Relaxed structures: CuI

A uniaxial stress strained CuI along [110]. Positive strain is tensile. The atoms and the rest of the lattice relaxed, so that the only stress is the imposed one.

CuI (P4/nmm), relaxed in PBE+D3(BJ) (GPAW):
{"group": "P4/nmm", "origin": 2, "cell": {"a": 4.034, "c": 6.252}, "sites": [["Cu", "2a", 0.25, 0.75, 0], ["I", "2c", 0.25, 0.25, 0.7227]]}

CuI (P4/nmm), relaxed in optB88-vdW (VASP):
{"group": "P4/nmm", "origin": 2, "cell": {"a": 4.112, "c": 6.367}, "sites": [["Cu", "2a", 0.25, 0.75, 0], ["I", "2c", 0.25, 0.25, 0.7299]]}

CuI (P4/nmm), relaxed in LDA (SIESTA):
{"group": "P4/nmm", "origin": 2, "cell": {"a": 3.957, "c": 6.25}, "sites": [["Cu", "2a", 0.25, 0.75, 0], ["I", "2c", 0.25, 0.25, 0.7231]]}

CuI (P4/nmm), -2% uniaxial strain along [110], relaxed in PBE+D3(BJ) (GPAW):
{"group": "Cmme", "cell": {"a": 5.59, "b": 5.818, "c": 6.261}, "sites": [["Cu", "4a", 0.25, 0, 0], ["I", "4g", 0, 0.25, 0.7231]]}

CuI (P4/nmm), -2% uniaxial strain along [110], relaxed in optB88-vdW (VASP):
{"group": "Cmme", "cell": {"a": 5.699, "b": 5.956, "c": 6.359}, "sites": [["Cu", "4a", 0.25, 0, 0], ["I", "4g", 0, 0.25, 0.7303]]}

CuI (P4/nmm), -2% uniaxial strain along [110], relaxed in r2SCAN+rVV10 (VASP):
{"group": "Cmme", "cell": {"a": 5.623, "b": 5.865, "c": 6.368}, "sites": [["Cu", "4a", 0.25, 0, 0], ["I", "4g", 0, 0.25, 0.7341]]}

CuI (P4/nmm), -2% uniaxial strain along [110], relaxed in LDA (SIESTA):
{"group": "Cmme", "cell": {"a": 5.484, "b": 5.695, "c": 6.265}, "sites": [["Cu", "4a", 0.25, 0, 0], ["I", "4g", 0, 0.25, 0.7234]]}

CuI (P4/nmm), -1% uniaxial strain along [110], relaxed in PBE+D3(BJ) (GPAW):
{"group": "Cmme", "cell": {"a": 5.647, "b": 5.759, "c": 6.256}, "sites": [["Cu", "4a", 0.25, 0, 0], ["I", "4g", 0, 0.25, 0.7228]]}

CuI (P4/nmm), -1% uniaxial strain along [110], relaxed in optB88-vdW (VASP):
{"group": "Cmme", "cell": {"a": 5.757, "b": 5.885, "c": 6.361}, "sites": [["Cu", "4a", 0.25, 0, 0], ["I", "4g", 0, 0.25, 0.73]]}

CuI (P4/nmm), -1% uniaxial strain along [110], relaxed in r2SCAN+rVV10 (VASP):
{"group": "Cmme", "cell": {"a": 5.68, "b": 5.801, "c": 6.365}, "sites": [["Cu", "4a", 0.25, 0, 0], ["I", "4g", 0, 0.25, 0.7337]]}

CuI (P4/nmm), -1% uniaxial strain along [110], relaxed in LDA (SIESTA):
{"group": "Cmme", "cell": {"a": 5.54, "b": 5.66, "c": 6.247}, "sites": [["Cu", "4a", 0.25, 0, 0], ["I", "4g", 0, 0.25, 0.7233]]}

CuI (P4/nmm), +1% uniaxial strain along [110], relaxed in PBE+D3(BJ) (GPAW):
{"group": "Cmme", "cell": {"a": 5.653, "b": 5.761, "c": 6.251}, "sites": [["Cu", "4a", 0.25, 0, 0], ["I", "4g", 0, 0.25, 0.2772]]}

CuI (P4/nmm), +1% uniaxial strain along [110], relaxed in optB88-vdW (VASP):
{"group": "Cmme", "cell": {"a": 5.747, "b": 5.873, "c": 6.376}, "sites": [["Cu", "4a", 0.25, 0, 0], ["I", "4g", 0, 0.25, 0.2701]]}

CuI (P4/nmm), +1% uniaxial strain along [110], relaxed in r2SCAN+rVV10 (VASP):
{"group": "Cmme", "cell": {"a": 5.677, "b": 5.795, "c": 6.364}, "sites": [["Cu", "4a", 0.25, 0, 0], ["I", "4g", 0, 0.25, 0.2665]]}

CuI (P4/nmm), +1% uniaxial strain along [110], relaxed in LDA (SIESTA):
{"group": "Cmme", "cell": {"a": 5.556, "b": 5.652, "c": 6.241}, "sites": [["Cu", "4a", 0.25, 0, 0], ["I", "4g", 0, 0.25, 0.2768]]}

CuI (P4/nmm), +2% uniaxial strain along [110], relaxed in PBE+D3(BJ) (GPAW):
{"group": "Cmme", "cell": {"a": 5.603, "b": 5.818, "c": 6.252}, "sites": [["Cu", "4a", 0.25, 0, 0], ["I", "4g", 0, 0.25, 0.2769]]}

CuI (P4/nmm), +2% uniaxial strain along [110], relaxed in optB88-vdW (VASP):
{"group": "Cmme", "cell": {"a": 5.683, "b": 5.931, "c": 6.387}, "sites": [["Cu", "4a", 0.25, 0, 0], ["I", "4g", 0, 0.25, 0.2697]]}

CuI (P4/nmm), +2% uniaxial strain along [110], relaxed in r2SCAN+rVV10 (VASP):
{"group": "Cmme", "cell": {"a": 5.623, "b": 5.852, "c": 6.362}, "sites": [["Cu", "4a", 0.25, 0, 0], ["I", "4g", 0, 0.25, 0.2665]]}

CuI (P4/nmm), +2% uniaxial strain along [110], relaxed in LDA (SIESTA):
{"group": "Cmme", "cell": {"a": 5.506, "b": 5.708, "c": 6.242}, "sites": [["Cu", "4a", 0.25, 0, 0], ["I", "4g", 0, 0.25, 0.2765]]}

CuI (P4/nmm), +2% uniaxial strain along [110], other dimensions held, relaxed in PBE+D3(BJ) (GPAW):
{"group": "Cmme", "cell": {"a": 5.704, "b": 5.818, "c": 6.252}, "sites": [["Cu", "4a", 0.25, 0, 0], ["I", "4g", 0, 0.25, 0.2745]]}

CuI (P4/nmm), +2% uniaxial strain along [110], other dimensions held, relaxed in optB88-vdW (VASP):
{"group": "Cmme", "cell": {"a": 5.815, "b": 5.931, "c": 6.367}, "sites": [["Cu", "4a", 0.25, 0, 0], ["I", "4g", 0, 0.25, 0.2673]]}

CuI (P4/nmm), +2% uniaxial strain along [110], other dimensions held, relaxed in r2SCAN+rVV10 (VASP):
{"group": "Cmme", "cell": {"a": 5.738, "b": 5.852, "c": 6.365}, "sites": [["Cu", "4a", 0.25, 0, 0], ["I", "4g", 0, 0.25, 0.2636]]}

CuI (P4/nmm), +2% uniaxial strain along [110], other dimensions held, relaxed in LDA (SIESTA):
{"group": "Cmme", "cell": {"a": 5.596, "b": 5.708, "c": 6.25}, "sites": [["Cu", "4a", 0.25, 0, 0], ["I", "4g", 0, 0.25, 0.274]]}
